BeHg2SSe2 (P3m1)

This crystal was modelled from MgCd2SSe2 (P3m1; itself made from CdSe by substitution) by replacing Cd by Hg, then replacing Mg by Be.

VASP relaxed the cell in r2SCAN, with PBE PAW potentials (Be, S, Se, Hg), a 450 eV cutoff, Gaussian smearing of 0.1 eV. That geometry also served for the hybrid HSE06 (VASP). A copy was also relaxed with PBEsol (VASP) and the machine-learned potential PET-OMat-S.

Computing times, on virtual CPUs of a shared Intel Xeon server
Method | k-points | One run
r2SCAN (VASP) | 10×10×4 | not given
r2SCAN (GPAW) | 10×10×4 | 2.4 min on 4 CPUs
PBEsol (VASP) | 10×10×4 | not given
HSE06 (VASP) | 8×8×4 | not given
PET-OMat-S | n/a | under 1 s on 1 CPU
One run is the wall time to compute the 6-atom cell from scratch, at fixed geometry with those k-points, plus any analysis of its bands, orbitals and charges, which differs between methods. HSE06 (VASP) takes its exact exchange from every second k-point along each axis.

A machine-learned potential finds that this structure, once disturbed, distorts and gains at least 254 meV per atom. The formation energy's elemental references include the S8 molecule. HSE06 tends to make a metal's bands too wide and its moments too large, so a GGA is often nearer to measurement. The density of states is a broadened average over interpolated bands, and can be 20% or more from the value at the Fermi level itself.

data_BeHg2SSe2
_symmetry_space_group_name_H-M 'P3m1'
_symmetry_Int_Tables_number 156
_cell_length_a 3.761
_cell_length_b 3.761
_cell_length_c 9.746
_cell_angle_alpha 90
_cell_angle_beta 90
_cell_angle_gamma 120
loop_
_atom_site_label
_atom_site_fract_x
_atom_site_fract_y
_atom_site_fract_z
Be1 0.3333 0.6667 0.6769
S1 0.6667 0.3333 0.794
Se1 0.3333 0.6667 0.1621
Se2 0 0 0.5396
Hg1 0 0 0.9791
Hg2 0.6667 0.3333 0.3483

At 0 K, PET-OMat-S finds it unstable, with imaginary vibration at the zone centre (down to 203i cm⁻¹).

Method | Formation energy (eV/atom) | Volume per atom (Å³) | Density of states at E_F (states/eV per atom)
r2SCAN | −0.104 | 19.90 | 0.40
HSE06 | n/a | n/a | 0.30
PBEsol | −0.115 | 19.23 | 0.43
PET-OMat-S | −0.043 | 20.25 | n/a

It has no band gap in r2SCAN. It has none in HSE06 either. In GPAW, r2SCAN gives a formation energy of −0.145 eV/atom. MS-PBEl in the program VASP has no result, as its relaxation didn't settle in 14 steps.